Relaxed structures: InLiO

One point defect at a time was put into strained InLiO: O vacancy; In-on-Li antisite. The perfect cell has 24 atoms. Its lattice was held, and the atoms relaxed.

InLiO (P4/mmm), under -1.5% of biaxial strain in the (001) plane (on the ordered crystal's own axes), relaxed in PBEsol (VASP):
{"group": "P4/mmm", "cell": {"a": 2.938, "c": 4.474}, "sites": [["In", "1b", 0, 0, 0.5], ["Li", "1c", 0.5, 0.5, 0], ["O", "1a", 0, 0, 0]]}

InLiO (P4/mmm), under -1.5% of biaxial strain in the (001) plane (on the ordered crystal's own axes), relaxed in SCAN (VASP):
{"group": "P4/mmm", "cell": {"a": 2.938, "c": 4.475}, "sites": [["In", "1b", 0, 0, 0.5], ["Li", "1c", 0.5, 0.5, 0], ["O", "1a", 0, 0, 0]]}

A neutral O vacancy in InLiO (P4/mmm), under -1.5% of biaxial strain in the (001) plane (on the ordered crystal's own axes), 24-atom cell, relaxed in PBEsol (VASP):
{"group": "I4/mmm", "cell": {"a": 8.311, "c": 8.948}, "sites": [["In", "4d", 0, 0.5, 0.25], ["In", "4e", 0, 0, 0.2396], ["In", "8f", 0.25, 0.25, 0.25], ["Li", "8i", 0, 0.2575, 0], ["Li", "8j", 0, 0.2724, 0.5], ["O", "2a", 0, 0, 0], ["O", "4c", 0, 0.5, 0], ["O", "8h", 0.2378, 0.2378, 0.5]]}

A neutral O vacancy in InLiO (P4/mmm), under -1.5% of biaxial strain in the (001) plane (on the ordered crystal's own axes), 24-atom cell, relaxed in SCAN (VASP):
{"group": "I4/mmm", "cell": {"a": 8.311, "c": 8.95}, "sites": [["In", "4d", 0, 0.5, 0.25], ["In", "4e", 0, 0, 0.2379], ["In", "8f", 0.25, 0.25, 0.25], ["Li", "8i", 0, 0.2599, 0], ["Li", "8j", 0, 0.2739, 0.5], ["O", "2a", 0, 0, 0], ["O", "4c", 0, 0.5, 0], ["O", "8h", 0.2386, 0.2386, 0.5]]}

A neutral In-on-Li antisite in InLiO (P4/mmm), under -1.5% of biaxial strain in the (001) plane (on the ordered crystal's own axes), 24-atom cell, relaxed in PBEsol (VASP):
{"group": "I4/mmm", "cell": {"a": 8.311, "c": 8.948}, "sites": [["In", "2b", 0, 0, 0.5], ["In", "16n", 0, 0.2542, 0.2425], ["Li", "2a", 0, 0, 0], ["Li", "4c", 0, 0.5, 0], ["Li", "8h", 0.2434, 0.2434, 0], ["O", "8i", 0, 0.2499, 0], ["O", "8j", 0, 0.2545, 0.5]]}
